Computed properties of BaMg2Ag2Ga2 (R-3m)

The starting structure is a calculated one from the Alexandria database (agm004550521).

Structure relaxed by r2SCAN in our DFT code. Also run on that structure: the hybrid HSE06 (our DFT code). Relaxed separately: PBEsol (our DFT code) and the machine-learned potential PET-OMat-S.

Computing times, on virtual CPUs of a shared AMD EPYC server
Method | k-points | One run
r2SCAN (our DFT code) | 9×9×9 | 87 s on 2 CPUs
r2SCAN (VASP) | 9×9×9 | not given
PBEsol (our DFT code) | 9×9×9 | 50 s on 1 CPU
r2SCAN+SOC (our DFT code) | 9×9×9 | 98 s on 2 CPUs
HSE06 (our DFT code) | 9×9×9 | 51 s on 16 CPUs
HISS (our DFT code) | 9×9×9 | 51 s on 16 CPUs
PET-OMat-S | n/a | under 1 s on 1 CPU
One run is the wall time to compute the 7-atom cell from scratch, at fixed geometry with those k-points, plus any analysis of its bands, orbitals and charges, which differs between methods.

HSE06 tends to make a metal's bands too wide and its moments too large, so a GGA is often nearer to measurement. The density of states is a broadened average over interpolated bands, and can be 20% or more from the value at the Fermi level itself.

Trigonal, R-3m (No. 166, hexagonal axes), with a = 4.563 Å, c = 27.171 Å
Mg 6c (0, 0, 0.1392)
Ga 6c (0, 0, 0.2476)
Ag 6c (0, 0, 0.4396)
Ba 3a (0, 0, 0)

At 0 K, PBEsol finds no imaginary vibration at the zone centre.

Property | Method and value
Formation energy (eV/atom) | r2SCAN gives −0.289, PBEsol gives −0.283, PET-OMat-S gives −0.287
Volume per atom (Å³) | r2SCAN gives 23.33, PBEsol gives 22.57, PET-OMat-S gives 23.77
Bulk modulus (GPa) | PBEsol gives 49, PET-OMat-S gives 43
Density of states at E_F (states/eV per atom) | r2SCAN gives 0.52, HSE06 gives 0.45, PBEsol gives 0.55
Highest phonon at Γ (cm⁻¹) | PBEsol gives 263, PET-OMat-S gives 257

It has no band gap in r2SCAN. It has none in HSE06 or HISS either.